Orthorhombic Sn2AsI from first principles

This crystal was derived from Pb2AsBr (Amm2; itself made from SnSe by substitution) by replacing Pb by Sn, then replacing Br by I.

How was it computed?
VASP relaxed the cell in rev-vdW-DF2, with PBE PAW potentials (As, Sn_d, I), a 450 eV cutoff, Gaussian smearing of 0.1 eV. That geometry also served for LAK (VASP).

Computing times, on virtual CPUs of a shared server
Method | k-points | One run
rev-vdW-DF2 (VASP) | 8×9×9 | 2.5 min on 2 CPUs
LAK (VASP) | 8×9×9 | 3.6 min on 4 CPUs
One run is the wall time to compute the 4-atom cell from scratch, at fixed geometry with those k-points, plus any analysis of its bands, orbitals and charges, which differs between methods.

A machine-learned potential finds that this structure, once disturbed, distorts and gains at least 41 meV per atom. The density of states is a broadened average over interpolated bands, and can be 20% or more from the value at the Fermi level itself. The orbitals' densities at the program's own Fermi level add up to more than the rev-vdW-DF2 density of states. Two such values in three are over 10% too low, and some by half. Spin-orbit coupling is left out of the properties listed below, though the crystal holds I. The formation energy's elemental references include the I2 molecule.

Where are the atoms?
{"space_group": "Amm2 (No. 38)", "abc_angstrom": [4.444, 4.446, 12.496], "angles": [90, 90, 90], "sites": [["As", "2b", 0.5, 0, 0.3602], ["I", "2a", 0, 0, 0.616], ["Sn", "2a", 0, 0, 0.8733], ["Sn", "2b", 0.5, 0, 0.1505]]}

What does the calculation predict?
Band gap (eV): rev-vdW-DF2 gives 0.00, LAK gives 0.25
Formation energy (eV/atom): rev-vdW-DF2 gives −0.139
Volume per atom (Å³): rev-vdW-DF2 gives 30.87
Density of states at E_F (states/eV per atom): rev-vdW-DF2 gives 0.05

It has no band gap in rev-vdW-DF2, and the states at the Fermi level are mainly Sn p and As p.